Crystal record: TiWNbC2 (R3m)

TiWNbC2 was built from TiWMoC2 (R3m; itself made from Ta2VC2 by substitution) by replacing Mo by Nb.

Method
VASP relaxed the cell in r2SCAN, with PBE PAW potentials (C, Ti_sv, Nb_sv, W_sv), a 520 eV cutoff, Gaussian smearing of 0.1 eV. A copy was also relaxed with PBEsol (VASP) and the machine-learned potential PET-OMat-S.

Computing times, on virtual CPUs of a shared Intel Xeon server
Method | k-points | One run
r2SCAN (VASP) | 14×14×14 | 4.3 min on 2 CPUs
PBEsol (VASP) | 14×14×14 | 3.6 min on 1 CPU
SCAN (VASP) | 14×14×14 | 9.1 min on 1 CPU
PET-OMat-S | n/a | under 1 s on 1 CPU
One run is the wall time to compute the 5-atom cell from scratch, at fixed geometry with those k-points, plus any analysis of its bands, orbitals and charges, which differs between methods.

The formation energy's elemental references include diamond-cubic C. The density of states is a broadened average over interpolated bands, and can be 20% or more from the value at the Fermi level itself.

Structure
The crystal is trigonal (R3m). Its primitive cell in extended XYZ format, in Å:
5
Lattice="1.5499 2.6846 0 -1.5499 2.6846 0 0 -1.7897 7.2935" pbc="T T T"
C 0 1.79 5.936
C 0 1.79 1.336
Ti 0 3.579 2.481
Nb 0 3.579 7.287
W 0 0 4.84

Stability
At 0 K, PET-OMat-S finds no imaginary vibration in a supercell of 80 atoms.

Properties
Formation energy (eV/atom): r2SCAN gives −0.604, PBEsol gives −0.560, PET-OMat-S gives −0.503
Volume per atom (Å³): r2SCAN gives 12.14, PBEsol gives 11.89, PET-OMat-S gives 12.27
Bulk modulus (GPa): PET-OMat-S gives 231
Density of states at E_F (states/eV per atom): r2SCAN gives 0.34, PBEsol gives 0.37

It has no band gap in r2SCAN, and the states at the Fermi level are mainly Ti d and W d.